Relaxed structures: Sr2ZrSnO6

Films of Sr2ZrSnO6 with (100) faces were cut to different thicknesses. Each has the bulk's composition, and bare surfaces. The in-plane lattice was held at the bulk's, and all atoms relaxed.

The (100) surface of Sr2ZrSnO6 (P4/mbm), 5.8 Å film, relaxed in PBE:
20
Lattice="8.3147 0 0 0 5.7904 0 0 0 18.1583" pbc="T T F"
O 4.157 1.315 6.64
O 0 4.463 6.676
Sr 2.082 0.025 7.297
Sr 6.232 0.025 7.297
Sn 4.157 2.713 8.012
Zr 0 3.092 8.033
O 2.081 2.864 8.125
O 6.234 2.864 8.125
O 4.157 4.746 8.241
O 0 1.002 8.264
O 4.157 1.851 9.918
O 0 3.897 9.894
O 2.081 5.759 10.033
O 6.234 5.759 10.033
Zr 0 0.196 10.125
Sn 4.157 5.608 10.147
Sr 2.082 2.92 10.861
Sr 6.232 2.92 10.861
O 0 1.568 11.482
O 4.157 4.21 11.518

The (100) surface of Sr2ZrSnO6 (P4/mbm), 8.7 Å film, relaxed in PBE:
30
Lattice="8.3147 0 0 0 5.7904 0 0 0 21.0535" pbc="T T F"
O 4.157 1.162 6.588
O 0 4.705 6.651
Sr 2.087 0.054 7.517
Sr 6.228 0.054 7.517
O 2.074 2.871 7.73
O 6.241 2.871 7.73
Zr 0 3.097 7.725
Sn 4.157 2.746 7.751
O 4.157 4.66 8.6
O 0 1.074 8.694
O 0 3.968 9.502
O 4.157 1.785 9.564
Sr 2.078 2.89 10.527
Sr 6.236 2.89 10.527
Zr 0 5.785 10.527
O 2.098 5.785 10.527
Sn 4.157 5.785 10.527
O 6.216 5.785 10.527
O 4.157 3.995 11.49
O 0 1.812 11.551
O 0 4.706 12.359
O 4.157 1.12 12.453
Zr 0 2.683 13.328
O 2.074 2.909 13.324
O 6.241 2.909 13.324
Sn 4.157 3.034 13.302
Sr 2.087 5.726 13.537
Sr 6.228 5.726 13.537
O 0 1.075 14.402
O 4.157 4.618 14.466

The (100) surface of Sr2ZrSnO6 (P4/mbm), 11.6 Å film, relaxed in PBE:
40
Lattice="8.3147 0 0 0 5.7904 0 0 0 23.9487" pbc="T T F"
O 4.157 1.137 6.59
O 0 4.713 6.65
Sr 2.095 0.037 7.501
Sr 6.22 0.037 7.501
O 2.078 2.877 7.72
O 6.237 2.877 7.72
Zr 0 3.112 7.735
Sn 4.157 2.717 7.766
O 4.157 4.636 8.626
O 0 1.078 8.671
O 0 3.968 9.509
O 4.157 1.764 9.566
Zr 0 0.069 10.476
O 2.092 5.747 10.518
Sn 4.157 5.733 10.51
O 6.222 5.747 10.518
Sr 2.082 2.902 10.584
Sr 6.232 2.902 10.584
O 4.157 3.984 11.627
O 0 1.763 11.652
O 4.157 1.089 12.321
O 0 4.659 12.296
Sr 2.082 0.007 13.365
Sr 6.232 0.007 13.365
Sn 4.157 2.838 13.438
O 2.092 2.852 13.431
O 6.222 2.852 13.431
Zr 0 2.964 13.473
O 0 1.073 14.44
O 4.157 4.659 14.383
O 4.157 1.741 15.323
O 0 3.974 15.278
Zr 0 0.217 16.213
Sn 4.157 5.612 16.183
O 2.078 5.772 16.229
O 6.237 5.772 16.229
Sr 2.095 2.932 16.448
Sr 6.22 2.932 16.448
O 0 1.818 17.299
O 4.157 4.032 17.359
